Relaxed structures: PtN2

In PtN2, one Pt atom in 8 was replaced by Na, Br or Nb. All runs used one cell of 24 atoms, in which the atoms and the lattice relaxed.

Na substituting for Pt in PtN2 (Pa-3), 1 in 8, spin-polarized, relaxed in r2SCAN (VASP):
{"group": "R-3", "cell": {"a": 6.912, "c": 16.975}, "sites": [["N", "6c", 0, 0, 0.2082], ["N", "6c", 0, 0, 0.2915], ["N", "18f", 0.0377, 0.6079, 0.7406], ["N", "18f", 0.0532, 0.6023, 0.2366], ["Na", "3a", 0, 0, 0], ["Pt", "3b", 0, 0, 0.5], ["Pt", "9d", 0, 0.5, 0.5], ["Pt", "9e", 0, 0.5, 0]]}

Na substituting for Pt in PtN2 (Pa-3), 1 in 8, spin-polarized, relaxed in PBEsol (VASP):
{"group": "R-3", "cell": {"a": 6.866, "c": 16.843}, "sites": [["N", "6c", 0, 0, 0.2079], ["N", "6c", 0, 0, 0.2919], ["N", "18f", 0.0365, 0.4272, 0.741], ["N", "18f", 0.0535, 0.4493, 0.2364], ["Na", "3a", 0, 0, 0], ["Pt", "3b", 0, 0, 0.5], ["Pt", "9d", 0, 0.5, 0.5], ["Pt", "9e", 0, 0.5, 0]]}

Br substituting for Pt in PtN2 (Pa-3), 1 in 8, relaxed in r2SCAN (VASP):
{"group": "R-3", "cell": {"a": 6.938, "c": 16.942}, "sites": [["Br", "3a", 0, 0, 0], ["N", "6c", 0, 0, 0.2077], ["N", "6c", 0, 0, 0.2913], ["N", "18f", 0.0339, 0.607, 0.7409], ["N", "18f", 0.0563, 0.6083, 0.236], ["Pt", "3b", 0, 0, 0.5], ["Pt", "9d", 0, 0.5, 0.5], ["Pt", "9e", 0, 0.5, 0]]}

Br substituting for Pt in PtN2 (Pa-3), 1 in 8, relaxed in PBEsol (VASP):
{"group": "R-3", "cell": {"a": 6.886, "c": 16.824}, "sites": [["Br", "3a", 0, 0, 0], ["N", "6c", 0, 0, 0.2074], ["N", "6c", 0, 0, 0.2917], ["N", "18f", 0.0354, 0.6086, 0.7406], ["N", "18f", 0.0568, 0.7803, 0.5692], ["Pt", "3b", 0, 0, 0.5], ["Pt", "9d", 0, 0.5, 0.5], ["Pt", "9e", 0, 0.5, 0]]}

Nb substituting for Pt in PtN2 (Pa-3), 1 in 8, spin-polarized, relaxed in r2SCAN (VASP):
24
Lattice="4.8939 -0.0294 4.8861 0.0335 4.8396 4.823 -4.8309 -0.0334 4.8229" pbc="T T T"
Pt 2.414 -0.008 2.437
N -0.401 0.391 2.842
N -2.791 0.395 4.489
N 2.035 0.381 4.486
N 0.472 2.744 4.482
Pt -2.398 2.412 4.846
Pt 2.476 2.386 4.876
N -0.379 1.954 5.271
N 0.436 4.43 6.832
N -2.808 1.986 6.852
N 2.059 1.981 6.886
Pt 2.455 -0.036 7.321
Pt 0.034 2.418 7.258
Pt 4.892 2.395 7.31
N -0.438 0.447 7.564
N -1.987 2.804 7.674
N 2.873 2.807 7.703
N 0.474 2.793 9.302
Pt 0.061 4.797 9.675
N -0.333 1.957 10.122
N -1.935 4.391 10.091
N 2.893 4.408 10.145
N 0.466 4.403 11.677
Nb 0.103 4.688 14.25

Nb substituting for Pt in PtN2 (Pa-3), 1 in 8, spin-polarized, relaxed in PBEsol (VASP):
24
Lattice="4.8688 -0.0356 4.8602 0.0387 4.8057 4.7857 -4.7954 -0.0398 4.7868" pbc="T T T"
Pt 2.401 -0.009 2.426
N -0.399 0.388 2.823
N -2.771 0.392 4.458
N 2.028 0.375 4.46
N 0.48 2.713 4.452
Pt -2.376 2.393 4.81
Pt 2.468 2.365 4.846
N -0.373 1.93 5.238
N -2.785 1.965 6.802
N 2.051 1.959 6.841
N 0.442 4.394 6.777
Pt 0.042 2.397 7.209
Pt 2.444 -0.045 7.281
Pt 4.868 2.375 7.268
N -0.432 0.446 7.51
N -1.964 2.782 7.623
N 2.864 2.785 7.656
N 0.485 2.763 9.237
Pt 0.072 4.755 9.606
N -1.911 4.353 10.021
N -0.321 1.928 10.055
N 2.891 4.373 10.082
N 0.474 4.365 11.593
Nb 0.122 4.626 14.138
